La4O2Se3S (Pmc21)

This crystal was modelled from La2OS2 (Pnma) by replacing 75% of the S by Se in an ordered pattern.

VASP relaxed the cell in PBEsol, with PBE PAW potentials (O, S, Se, La), a 520 eV cutoff, Gaussian smearing of 0.02 eV. That geometry also served for the hybrid HSE06@PBE (GPAW). A copy was also relaxed with the machine-learned potential SevenNet-l3i5.

Computing times, on virtual CPUs of a shared server
Method | k-points | One run
PBEsol (VASP) | 1×5×3 | not given
HSE06@PBE (GPAW) | 1×3×2 | 12 min on 8 CPUs
SevenNet-l3i5 | n/a | under 1 s on 1 CPU
One run is the wall time to compute the 20-atom cell from scratch, at fixed geometry with those k-points, plus any analysis of its bands, orbitals and charges, which differs between methods.

The formation energy's elemental references include the S8 molecule.

data_La4O2Se3S
_symmetry_space_group_name_H-M 'Pmc21'
_symmetry_Int_Tables_number 26
_cell_length_a 4.105
_cell_length_b 7.194
_cell_length_c 16.403
_cell_angle_alpha 90
_cell_angle_beta 90
_cell_angle_gamma 90
loop_
_atom_site_label
_atom_site_fract_x
_atom_site_fract_y
_atom_site_fract_z
O1 0.5 0.6277 0.0331
O2 0 0.1089 0.469
S1 0 0.2735 0.0995
Se1 0 0.1967 0.6732
Se2 0.5 0.293 0.3247
Se3 0.5 0.7474 0.3977
La1 0.5 0.0362 0.5397
La2 0.5 0.5039 0.1647
La3 0 0.0003 0.3345
La4 0 0.4439 0.464

Property | Method and value
Band gap (eV) | PBEsol gives 1.72, HSE06@PBE gives 2.83
Formation energy (eV/atom) | PBEsol gives −2.624, SevenNet-l3i5 gives −2.606
Volume per atom (Å³) | PBEsol gives 24.22, SevenNet-l3i5 gives 25.36
Bulk modulus (GPa) | SevenNet-l3i5 gives 55
Harmonic-mean electron mass (m_e) | PBEsol gives 0.562

In PBEsol the gap is direct; the valence edge is mainly Se p.

At 0 K, SevenNet-l3i5 finds no imaginary vibration in a supercell of 40 atoms. Its PBEsol energy of mixing from La2OS2 and La2OSe2 in the Pnma structure is +8 meV/atom.